Relaxed structures: TiCr5Ga2

A uniaxial stress strained TiCr5Ga2 along [100]. Positive strain is tensile. The atoms and the rest of the lattice relaxed, so that the only stress is the imposed one.

TiCr5Ga2 (P-4m2), relaxed in PBEsol (Quantum ESPRESSO):
{"group": "P-4m2", "cell": {"a": 4.622, "c": 4.574}, "sites": [["Cr", "1d", 0, 0, 0.5], ["Cr", "4k", 0.254, 0.5, 0.7478], ["Ga", "2g", 0, 0.5, 0.2546], ["Ti", "1a", 0, 0, 0]]}

TiCr5Ga2 (P-4m2), -1.5% uniaxial strain along [100], relaxed in r2SCAN (VASP) (doubtful):
{"group": "Pmm2", "cell": {"a": 4.582, "b": 4.628, "c": 4.652}, "sites": [["Cr", "1a", 0, 0, 0.499], ["Cr", "2f", 0.2431, 0.5, 0.748], ["Cr", "2h", 0.5, 0.2443, 0.2524], ["Ga", "1b", 0, 0.5, 0.2545], ["Ga", "1c", 0.5, 0, 0.7451], ["Ti", "1a", 0, 0, 0.0007]]}

TiCr5Ga2 (P-4m2), -1.5% uniaxial strain along [100], relaxed in PBEsol (Quantum ESPRESSO):
{"group": "Pmm2", "cell": {"a": 4.553, "b": 4.631, "c": 4.604}, "sites": [["Cr", "1a", 0, 0, 0.4974], ["Cr", "2f", 0.249, 0.5, 0.748], ["Cr", "2h", 0.5, 0.251, 0.2526], ["Ga", "1b", 0, 0.5, 0.2543], ["Ga", "1c", 0.5, 0, 0.745], ["Ti", "1a", 0, 0, 0.002]]}

TiCr5Ga2 (P-4m2), +1.5% uniaxial strain along [100], relaxed in r2SCAN (VASP) (doubtful):
{"group": "Pmm2", "cell": {"a": 4.638, "b": 4.721, "c": 4.563}, "sites": [["Cr", "1a", 0, 0, 0.4984], ["Cr", "2f", 0.2672, 0.5, 0.7491], ["Cr", "2h", 0.5, 0.2611, 0.2515], ["Ga", "1b", 0, 0.5, 0.2564], ["Ga", "1c", 0.5, 0, 0.7435], ["Ti", "1a", 0, 0, 0.0006]]}

TiCr5Ga2 (P-4m2), +1.5% uniaxial strain along [100], relaxed in PBEsol (Quantum ESPRESSO):
{"group": "Pmm2", "cell": {"a": 4.614, "b": 4.692, "c": 4.549}, "sites": [["Cr", "1a", 0, 0, 0.4983], ["Cr", "2f", 0.2592, 0.5, 0.7482], ["Cr", "2h", 0.5, 0.2561, 0.2523], ["Ga", "1b", 0, 0.5, 0.2544], ["Ga", "1c", 0.5, 0, 0.7451], ["Ti", "1a", 0, 0, 0.0013]]}

TiCr5Ga2 (P-4m2), +3% uniaxial strain along [100], relaxed in r2SCAN (VASP) (doubtful):
{"group": "Pmm2", "cell": {"a": 4.63, "b": 4.791, "c": 4.545}, "sites": [["Cr", "1a", 0, 0, 0.497], ["Cr", "2f", 0.2707, 0.5, 0.7497], ["Cr", "2h", 0.5, 0.2625, 0.2513], ["Ga", "1b", 0, 0.5, 0.2567], ["Ga", "1c", 0.5, 0, 0.7427], ["Ti", "1a", 0, 0, 0.0017]]}

TiCr5Ga2 (P-4m2), +3% uniaxial strain along [100], relaxed in PBEsol (Quantum ESPRESSO):
{"group": "Pmm2", "cell": {"a": 4.604, "b": 4.761, "c": 4.53}, "sites": [["Cr", "1a", 0, 0, 0.4968], ["Cr", "2f", 0.2636, 0.5, 0.7485], ["Cr", "2h", 0.5, 0.2569, 0.2524], ["Ga", "1b", 0, 0.5, 0.2542], ["Ga", "1c", 0.5, 0, 0.745], ["Ti", "1a", 0, 0, 0.0025]]}

TiCr5Ga2 (P-4m2), +3% uniaxial strain along [100], other dimensions held, relaxed in r2SCAN (VASP) (doubtful):
{"group": "Pmm2", "cell": {"a": 4.652, "b": 4.791, "c": 4.581}, "sites": [["Cr", "1a", 0, 0, 0.4974], ["Cr", "2f", 0.271, 0.5, 0.7497], ["Cr", "2h", 0.5, 0.2637, 0.2512], ["Ga", "1b", 0, 0.5, 0.2571], ["Ga", "1c", 0.5, 0, 0.7423], ["Ti", "1a", 0, 0, 0.0015]]}

TiCr5Ga2 (P-4m2), +3% uniaxial strain along [100], other dimensions held, relaxed in PBEsol (Quantum ESPRESSO):
{"group": "Pmm2", "cell": {"a": 4.623, "b": 4.761, "c": 4.574}, "sites": [["Cr", "1a", 0, 0, 0.4972], ["Cr", "2f", 0.2633, 0.5, 0.7484], ["Cr", "2h", 0.5, 0.2563, 0.2524], ["Ga", "1b", 0, 0.5, 0.2546], ["Ga", "1c", 0.5, 0, 0.7447], ["Ti", "1a", 0, 0, 0.002]]}
